Relaxed structures: NaVO3

Films of NaVO3 with (001) faces were cut to different thicknesses. Each has the bulk's composition, and bare surfaces. The in-plane lattice was held at the bulk's, and all atoms relaxed.

NaVO3 (C2/c), relaxed in PBE (GPAW):
{"group": "C2/c", "cell": {"a": 10.823, "b": 9.772, "c": 5.977, "beta": 110.19}, "sites": [["Na", "4e", 0, 0.2224, 0.25], ["Na", "4e", 0, 0.4079, 0.75], ["O", "8f", 0.129, 0.4012, 0.1703], ["O", "8f", 0.1407, 0.2409, 0.6768], ["O", "8f", 0.1504, 0.0039, 0.4371], ["V", "8f", 0.2075, 0.0873, 0.7257]]}

The (001) surface of NaVO3 (C2/c), 5.6 Å film, relaxed in PBE (GPAW):
20
Lattice="7.2906 -0.0037 0 -0.738 7.2532 0 0 0 17.8962" pbc="T T F"
O 7.015 0.581 5.936
O 1.555 5.328 6.914
Na 2.701 0.381 7.029
O 2.541 2.807 7.045
O 6.97 3.093 7.276
V 6.736 1.251 7.374
V 1.332 3.837 7.56
Na 4.657 3.475 7.653
O 5.133 1.005 7.882
O 0.691 0.592 8.525
O 1.499 4.015 9.372
O 4.347 3.598 10.014
Na 4.824 1.128 10.243
V 0.858 0.769 10.336
V 2.745 3.352 10.522
O 2.51 1.51 10.62
O 6.939 1.796 10.852
Na 6.779 4.222 10.867
O -0.103 6.532 10.982
O 2.466 4.022 11.96

The (001) surface of NaVO3 (C2/c), 8.4 Å film, relaxed in PBE (GPAW):
30
Lattice="7.2906 -0.0037 0 -0.738 7.2532 0 0 0 20.6988" pbc="T T F"
O 2.226 2.784 6.895
O 1.242 5.272 6.89
O 7.163 0.349 6.986
Na 4.414 3.594 6.958
Na 2.284 0.348 7.228
O 4.637 1.216 7.548
V 1.16 3.818 7.628
O 6.745 3.095 7.666
V 6.257 1.33 7.914
O 4.219 4.894 8.832
O 1.597 4.016 9.411
O 1.884 0.353 9.597
O 6.419 1.016 9.72
V 3.219 4.525 10.086
Na 4.052 0.773 10.349
Na 6.68 3.68 10.349
V 0.579 0.325 10.613
O 4.056 3.152 10.979
O 3.115 5.827 11.102
O -0.502 5.913 11.288
O 0.846 1.358 11.867
V 4.384 3.022 12.785
O 6.091 3.685 13.032
V 6.636 5.455 13.07
O 4.434 1.399 13.15
Na 3.07 6.224 13.471
Na 6.823 1.416 13.741
O 3.317 3.824 13.713
O 0.783 5.687 13.809
O 5.499 6.412 13.804

The (001) surface of NaVO3 (C2/c), 11.2 Å film, relaxed in PBE (GPAW):
40
Lattice="7.2906 -0.0037 0 -0.738 7.2532 0 0 0 23.5014" pbc="T T F"
O 5.075 5.574 6.747
O 6.664 0.875 6.84
O 2.462 3.743 6.771
O 0.669 6.128 6.781
Na 1.518 1.675 7.148
Na 4.935 3.395 7.277
V 6.239 6.574 7.306
V 1.317 4.63 7.585
O 0.009 3.64 7.861
O 6.347 6.527 9.148
O 1.934 5.009 9.246
O 1.948 1.111 9.463
O 4.404 3.628 9.681
V 0.639 0.438 10.236
Na 6.689 4.014 10.183
V 3.236 4.59 10.408
Na 4.312 1.134 10.455
O 6.841 1.623 10.704
O 3.862 6.009 10.986
O 0.459 6.793 11.7
O 2.52 3.686 11.801
O 6.408 4.467 12.515
O 4.167 1.599 12.797
Na 6.696 2.088 13.046
V -0.256 5.889 13.093
V 3.079 2.788 13.266
Na 3.581 6.462 13.318
O 5.866 6.848 13.82
O 1.77 2.115 14.039
O 1.045 5.47 14.255
O 3.923 3.949 14.353
O 2.97 6.839 15.641
V 1.663 5.849 15.916
V 4.031 3.901 16.196
Na 5.335 7.08 16.224
Na 2.199 1.551 16.354
O 4.344 2.347 16.662
O 2.31 4.352 16.721
O 0.517 6.737 16.731
O 5.195 4.902 16.755
